Relaxed structures: Ba2OI2

In Ba2OI2, every I atom was replaced by Cl or Br. Each began in the structure of Ba2OI2, and the atoms and the lattice relaxed within its symmetry.

Ba2OI2 (Ibam), relaxed in vdW-DF-cx (SIESTA):
{"group": "Ibam", "cell": {"a": 7.395, "b": 13.974, "c": 6.776}, "sites": [["Ba", "8j", 0.1748, 0.4049, 0.5], ["I", "8j", 0.1602, 0.1497, 0.5], ["O", "4b", 0, 0.5, 0.25]]}

Ba2OCl2 (Ibam), relaxed in LDA (our DFT code):
{"group": "Ibam", "cell": {"a": 7.023, "b": 12.107, "c": 6.273}, "sites": [["Ba", "8j", 0.1994, 0.3978, 0.5], ["Cl", "8j", 0.1459, 0.1433, 0.5], ["O", "4b", 0, 0.5, 0.25]]}

Ba2OCl2 (Ibam), relaxed in r2SCAN (our DFT code):
{"group": "Ibam", "cell": {"a": 7.237, "b": 12.431, "c": 6.475}, "sites": [["Ba", "8j", 0.1967, 0.3998, 0.5], ["Cl", "8j", 0.1441, 0.1448, 0.5], ["O", "4b", 0, 0.5, 0.25]]}

Ba2OCl2 (Ibam), relaxed in vdW-DF-cx (SIESTA):
{"group": "Ibam", "cell": {"a": 7.132, "b": 12.385, "c": 6.415}, "sites": [["Ba", "8j", 0.1976, 0.3976, 0.5], ["Cl", "8j", 0.1461, 0.1435, 0.5], ["O", "4b", 0, 0.5, 0.25]]}

Ba2OBr2 (Ibam), relaxed in LDA (our DFT code):
{"group": "Ibam", "cell": {"a": 7.027, "b": 12.827, "c": 6.433}, "sites": [["Ba", "8j", 0.1888, 0.4, 0.5], ["Br", "8j", 0.1558, 0.1463, 0.5], ["O", "4b", 0, 0.5, 0.25]]}

Ba2OBr2 (Ibam), relaxed in r2SCAN (our DFT code):
{"group": "Ibam", "cell": {"a": 7.313, "b": 13.139, "c": 6.619}, "sites": [["Ba", "8j", 0.1865, 0.4022, 0.5], ["Br", "8j", 0.1523, 0.1471, 0.5], ["O", "4b", 0, 0.5, 0.25]]}

Ba2OBr2 (Ibam), relaxed in vdW-DF-cx (SIESTA):
{"group": "Ibam", "cell": {"a": 7.144, "b": 13.118, "c": 6.569}, "sites": [["Ba", "8j", 0.1873, 0.4, 0.5], ["Br", "8j", 0.156, 0.1466, 0.5], ["O", "4b", 0, 0.5, 0.25]]}

Ba2OBr2 (Ibam), held on the lattice of Ba2OI2, relaxed in LDA (our DFT code):
{"group": "Ibam", "cell": {"a": 7.241, "b": 13.725, "c": 6.651}, "sites": [["Ba", "8j", 0.1827, 0.4055, 0.5], ["Br", "8j", 0.1614, 0.1463, 0.5], ["O", "4b", 0, 0.5, 0.25]]}

Ba2OBr2 (Ibam), held on the lattice of Ba2OI2, relaxed in r2SCAN (our DFT code):
{"group": "Ibam", "cell": {"a": 7.58, "b": 14.095, "c": 6.834}, "sites": [["Ba", "8j", 0.18, 0.4083, 0.5], ["Br", "8j", 0.1604, 0.1453, 0.5], ["O", "4b", 0, 0.5, 0.25]]}

Ba2OBr2 (Ibam), held on the lattice of Ba2OI2, relaxed in vdW-DF-cx (SIESTA):
{"group": "Ibam", "cell": {"a": 7.389, "b": 13.981, "c": 6.776}, "sites": [["Ba", "8j", 0.1818, 0.4054, 0.5], ["Br", "8j", 0.1611, 0.1472, 0.5], ["O", "4b", 0, 0.5, 0.25]]}
